Relaxed structures: MnGa2Se4

In MnGa2Se4, every Mn atom was replaced by Fe, Ni or Cd. Each began in the structure of MnGa2Se4, and the atoms and the lattice relaxed within its symmetry.

MnGa2Se4 (I-4), spin-polarized, relaxed in PBEsol (our DFT code):
{"group": "I-4", "cell": {"a": 5.588, "c": 10.807}, "sites": [["Ga", "2b", 0, 0, 0.5], ["Ga", "2d", 0, 0.5, 0.75], ["Mn", "2a", 0, 0, 0], ["Se", "8g", 0.231, 0.2578, 0.3651]]}

MnGa2Se4 (I-4), spin-polarized, relaxed in vdW-DF2 (VASP):
{"group": "I-4", "cell": {"a": 5.839, "c": 11.339}, "sites": [["Ga", "2b", 0, 0, 0.5], ["Ga", "2d", 0, 0.5, 0.75], ["Mn", "2a", 0, 0, 0], ["Se", "8g", 0.2347, 0.2554, 0.367]]}

MnGa2Se4 (I-4), spin-polarized, relaxed in LDA (CP2K):
{"group": "I-4", "cell": {"a": 5.521, "c": 10.755}, "sites": [["Ga", "2b", 0, 0, 0.5], ["Ga", "2d", 0, 0.5, 0.75], ["Mn", "2a", 0, 0, 0], ["Se", "8g", 0.2289, 0.2612, 0.3644]]}

FeGa2Se4 (I-4), spin-polarized, relaxed in vdW-DF2 (VASP):
{"group": "I-4", "cell": {"a": 5.784, "c": 11.286}, "sites": [["Fe", "2a", 0, 0, 0], ["Ga", "2b", 0, 0, 0.5], ["Ga", "2d", 0, 0.5, 0.75], ["Se", "8g", 0.236, 0.7405, 0.1302]]}

NiGa2Se4 (I-4), spin-polarized, relaxed in vdW-DF2 (VASP):
{"group": "I-4", "cell": {"a": 5.717, "c": 11.259}, "sites": [["Ga", "2b", 0, 0, 0.5], ["Ga", "2d", 0, 0.5, 0.75], ["Ni", "2a", 0, 0, 0], ["Se", "8g", 0.2297, 0.7424, 0.1288]]}

NiGa2Se4 (I-4), spin-polarized, relaxed in LDA (CP2K):
{"group": "I-4", "cell": {"a": 5.298, "c": 10.772}, "sites": [["Ga", "2b", 0, 0, 0.5], ["Ga", "2d", 0, 0.5, 0.75], ["Ni", "2a", 0, 0, 0], ["Se", "8g", 0.2152, 0.7373, 0.1311]]}

CdGa2Se4 (I-4), relaxed in vdW-DF2 (VASP):
{"group": "I-4", "cell": {"a": 6.001, "c": 11.312}, "sites": [["Cd", "2a", 0, 0, 0], ["Ga", "2b", 0, 0, 0.5], ["Ga", "2d", 0, 0.5, 0.75], ["Se", "8g", 0.2248, 0.2406, 0.3612]]}

CdGa2Se4 (I-4), held on the lattice of MnGa2Se4, relaxed in PBEsol (our DFT code):
{"group": "I-4", "cell": {"a": 5.588, "c": 10.806}, "sites": [["Cd", "2a", 0, 0, 0], ["Ga", "2b", 0, 0, 0.5], ["Ga", "2d", 0, 0.5, 0.75], ["Se", "8g", 0.217, 0.2511, 0.3584]]}

CdGa2Se4 (I-4), held on the lattice of MnGa2Se4, relaxed in vdW-DF2 (VASP):
{"group": "I-4", "cell": {"a": 5.839, "c": 11.338}, "sites": [["Cd", "2a", 0, 0, 0], ["Ga", "2b", 0, 0, 0.5], ["Ga", "2d", 0, 0.5, 0.75], ["Se", "8g", 0.2191, 0.2472, 0.3598]]}

CdGa2Se4 (I-4), held on the lattice of MnGa2Se4, relaxed in LDA (CP2K):
{"group": "I-4", "cell": {"a": 5.521, "c": 10.754}, "sites": [["Cd", "2a", 0, 0, 0], ["Ga", "2b", 0, 0, 0.5], ["Ga", "2d", 0, 0.5, 0.75], ["Se", "8g", 0.2143, 0.2541, 0.3576]]}
